Hf2Zr2CN3 (P4mm)

The starting structure is that of HfN (Fm-3m), with 1/4 of the N replaced by C and 1/2 of the Hf replaced by Zr in one ordered arrangement.

Method
The geometry is from r2SCAN (our DFT code, 500 eV cutoff) under symmetry constraints. Values from the hybrid HSE06 (our DFT code) follow a separate relaxation.

Computing times, on virtual CPUs of a shared AMD EPYC server
Method | k-points | One run
r2SCAN (our DFT code) | 11×11×4 | 54 s on 1 CPU
revTPSS (VASP) | 11×11×4 | not given
HSE06 (our DFT code) | 9×9×3 | 47 s on 4 CPUs
One run is the wall time to compute the 8-atom cell from scratch, at fixed geometry with those k-points, plus any analysis of its bands, orbitals and charges, which differs between methods.

The formation energy's elemental references include diamond-cubic C. The resistivity is only the part that phonons cause in a perfect, ordered crystal, by the Boltzmann equation with harmonic phonons and no thermal expansion. In tests, half of 74 compounds measured 1.1 to 2 times r2SCAN's value, or 1.2 to 2.1 times PBEsol's, in part from their defects. A quarter measured more, carbides often several times as much, and a few about a third less than was computed. Spin-orbit coupling is left out, and can matter with Hf: in tests with Ta, W, Re, Ir and Pt, leaving it out put the resistivity 4 to 36% low. The mean over directions is the inverse of the mean conductivity, and is near a polycrystal's value. HSE06 tends to make a metal's bands too wide and its moments too large, so a GGA is often nearer to measurement.

Structure
The crystal is tetragonal (P4mm). Its primitive cell in JSON:
{"lattice_angstrom": [[3.2446, 0.0, 0.0], [0.0, 3.2446, 0.0], [0.0, 0.0, 9.1815]], "species": ["C", "N", "N", "N", "Zr", "Zr", "Hf", "Hf"], "fractional": [[0.5, 0.5, 0.0032], [0.0, 0.0, 0.2569], [0.5, 0.5, 0.4966], [0.0, 0.0, 0.7436], [0.0, 0.0, 0.9989], [0.5, 0.5, 0.7537], [0.5, 0.5, 0.2457], [0.0, 0.0, 0.5014]]}

Properties
Method | Formation energy (eV/atom) | Volume per atom (Å³) | Resistivity from phonons at 300 K (mean over directions), in μΩ cm
r2SCAN | −1.733 | 12.08 | 19.8
HSE06 | −1.640 | 11.99 | n/a

It has no band gap in r2SCAN, and the states at the Fermi level are mainly Hf d and Zr d. It has none in HSE06 either.

Stability
At 0 K, r2SCAN finds no imaginary vibration in a supercell of 256 atoms.